Relaxed structures: Na2In2GeS6

A uniaxial stress strained Na2In2GeS6 along [001]. Positive strain is tensile. The atoms and the rest of the lattice relaxed, so that the only stress is the imposed one.

Na2In2GeS6 (Cc), relaxed in PBEsol (GPAW):
{"group": "Cc", "cell": {"a": 12.046, "b": 7.91, "c": 12.273, "beta": 108.78}, "sites": [["Ge", "4a", 0.2908, 0.2215, 0.7484], ["In", "4a", 0.0372, 0.4179, 0.8083], ["In", "4a", 0.3527, 0.06, 0.5035], ["Na", "4a", 0.2155, 0.2942, 0.1686], ["Na", "4a", 0.4952, 0.4273, 0.9934], ["S", "4a", 0.0163, 0.277, 0.9776], ["S", "4a", 0.2112, 0.0019, 0.808], ["S", "4a", 0.2139, 0.2457, 0.559], ["S", "4a", 0.2499, 0.4534, 0.8333], ["S", "4a", 0.4147, 0.1957, 0.1218], ["S", "4a", 0.4855, 0.2241, 0.798]]}

Na2In2GeS6 (Cc), -1.6% uniaxial strain along [001], relaxed in PBEsol (GPAW):
{"group": "Cc", "cell": {"a": 12.092, "b": 7.938, "c": 12.076, "beta": 108.61}, "sites": [["Ge", "4a", 0.2901, 0.2232, 0.7486], ["In", "4a", 0.0375, 0.4203, 0.8086], ["In", "4a", 0.3519, 0.0621, 0.503], ["Na", "4a", 0.2175, 0.2964, 0.1683], ["Na", "4a", 0.4978, 0.4284, 0.9952], ["S", "4a", 0.0161, 0.2766, 0.979], ["S", "4a", 0.2102, 0.0024, 0.8061], ["S", "4a", 0.2132, 0.2496, 0.5568], ["S", "4a", 0.25, 0.4534, 0.8364], ["S", "4a", 0.4146, 0.1942, 0.1207], ["S", "4a", 0.4839, 0.2249, 0.7972]]}

Na2In2GeS6 (Cc), -0.8% uniaxial strain along [001], relaxed in PBEsol (GPAW):
{"group": "Cc", "cell": {"a": 12.067, "b": 7.925, "c": 12.174, "beta": 108.7}, "sites": [["Ge", "4a", 0.2905, 0.2224, 0.7485], ["In", "4a", 0.0374, 0.419, 0.8084], ["In", "4a", 0.3523, 0.061, 0.5032], ["Na", "4a", 0.2164, 0.2953, 0.1685], ["Na", "4a", 0.4965, 0.4278, 0.9943], ["S", "4a", 0.0161, 0.2767, 0.9782], ["S", "4a", 0.2106, 0.0022, 0.807], ["S", "4a", 0.2136, 0.2477, 0.5579], ["S", "4a", 0.25, 0.4534, 0.8348], ["S", "4a", 0.4146, 0.195, 0.1212], ["S", "4a", 0.4848, 0.2244, 0.7977]]}

Na2In2GeS6 (Cc), +0.8% uniaxial strain along [001], relaxed in PBEsol (GPAW):
{"group": "Cc", "cell": {"a": 12.027, "b": 7.894, "c": 12.37, "beta": 108.89}, "sites": [["Ge", "4a", 0.2911, 0.2207, 0.7484], ["In", "4a", 0.037, 0.4168, 0.8082], ["In", "4a", 0.353, 0.0592, 0.5036], ["Na", "4a", 0.2147, 0.2937, 0.1685], ["Na", "4a", 0.4941, 0.4267, 0.9927], ["S", "4a", 0.0163, 0.2772, 0.977], ["S", "4a", 0.2116, 0.0014, 0.8087], ["S", "4a", 0.2143, 0.2442, 0.5602], ["S", "4a", 0.2497, 0.4534, 0.832], ["S", "4a", 0.4147, 0.1963, 0.1222], ["S", "4a", 0.4862, 0.2239, 0.7985]]}

Na2In2GeS6 (Cc), +1.6% uniaxial strain along [001], relaxed in PBEsol (GPAW):
{"group": "Cc", "cell": {"a": 12.009, "b": 7.879, "c": 12.468, "beta": 109.0}, "sites": [["Ge", "4a", 0.2914, 0.2198, 0.7484], ["In", "4a", 0.0368, 0.4157, 0.8081], ["In", "4a", 0.3533, 0.0584, 0.5037], ["Na", "4a", 0.2139, 0.2931, 0.1683], ["Na", "4a", 0.493, 0.4261, 0.992], ["S", "4a", 0.0164, 0.2773, 0.9763], ["S", "4a", 0.2121, 0.001, 0.8094], ["S", "4a", 0.2147, 0.2425, 0.5613], ["S", "4a", 0.2496, 0.4534, 0.8306], ["S", "4a", 0.4148, 0.1969, 0.1226], ["S", "4a", 0.4869, 0.2237, 0.799]]}

Na2In2GeS6 (Cc), +1.6% uniaxial strain along [001], other dimensions held, relaxed in PBEsol (GPAW):
{"group": "Cc", "cell": {"a": 12.07, "b": 7.907, "c": 12.468, "beta": 109.07}, "sites": [["Ge", "4a", 0.291, 0.2187, 0.7484], ["In", "4a", 0.0367, 0.4163, 0.8082], ["In", "4a", 0.3539, 0.0583, 0.5039], ["Na", "4a", 0.2148, 0.2932, 0.1682], ["Na", "4a", 0.493, 0.4265, 0.9919], ["S", "4a", 0.0163, 0.2779, 0.9765], ["S", "4a", 0.2127, 0.0002, 0.8096], ["S", "4a", 0.2149, 0.2403, 0.5611], ["S", "4a", 0.2487, 0.452, 0.83], ["S", "4a", 0.4152, 0.1965, 0.1227], ["S", "4a", 0.4857, 0.223, 0.7994]]}
